Computed properties of In2Al2PBi3 (P-4m2)

In2Al2PBi3 was modelled from In2Al2PSb3 (P-4m2; itself made from InSb by substitution) by replacing Sb by Bi.

How was it computed?
r2SCAN: meta-GGA DFT (VASP), gave the structure
PBEsol: plane-wave DFT (VASP), relaxed for itself

Computing times, on virtual CPUs of a shared Intel Xeon server
Method | k-points | One run
r2SCAN (VASP) | 6×6×2 | not given
PBEsol (VASP) | 6×6×2 | not given
SCAN (GPAW) | 6×6×2 | 3.5 min on 2 CPUs
HSE06 (VASP) | 3×3×1 | not given
PBEsol0 (PySCF) | 3×3×1 | not given
One run is the wall time to compute the 8-atom cell from scratch, at fixed geometry with those k-points, plus any analysis of its bands, orbitals and charges, which differs between methods.

The formation energy's elemental references include orthorhombic P. The thermal expansion is from quasi-harmonic theory to first order, for the perfect crystal. Against 74 measured crystals, r2SCAN's mean coefficient was typically 10% off, and one time in ten 30% or more. PBEsol's was no worse, at 9% and 21%. The phonons were computed in supercells, with k-meshes of their own. The learned potential's expansion is only a rough guide: typically 10% off PBEsol's, and at times a third or more. The heat capacity is that of harmonic phonons and any free electrons at the static lattice, with the work of expansion. Against 65 measured crystals, the heat capacity in r2SCAN or PBEsol was typically 1.5% off, and one time in ten 5% or more. A review of the runs doubts the band gap from PBEsol0 (PySCF), as the run may have ended in a false, metastable or unconverged electronic or spin state.

Where are the atoms?
{"space_group": "P-4m2 (No. 115)", "abc_angstrom": [4.481, 4.481, 12.709], "angles": [90, 90, 90], "sites": [["Al", "2g", 0.5, 0, 0.1259], ["P", "1c", 0.5, 0.5, 0.5], ["In", "2g", 0, 0.5, 0.3914], ["Bi", "2e", 0, 0, 0.2496], ["Bi", "1b", 0.5, 0.5, 0]]}

What does the calculation predict?
Property | Method and value
Formation energy (eV/atom) | r2SCAN gives −0.073, PBEsol gives 0.054
Volume per atom (Å³) | r2SCAN gives 31.90, PBEsol gives 31.57
Mean linear thermal expansion coefficient at 300 K (10⁻⁶/K) | r2SCAN gives 5.80, PBEsol gives 4.87
Heat capacity at constant pressure at 300 K (J/(K·mol of atoms)) | r2SCAN gives 23.5, PBEsol gives 23.5

It has no band gap in r2SCAN. The machine-learned potential PET-OMAD-S disagrees on the mean linear thermal expansion coefficient at 300 K, giving 2.45 × 10⁻⁶/K.

What is known of its stability?
At 0 K, r2SCAN finds no imaginary vibration at the zone centre.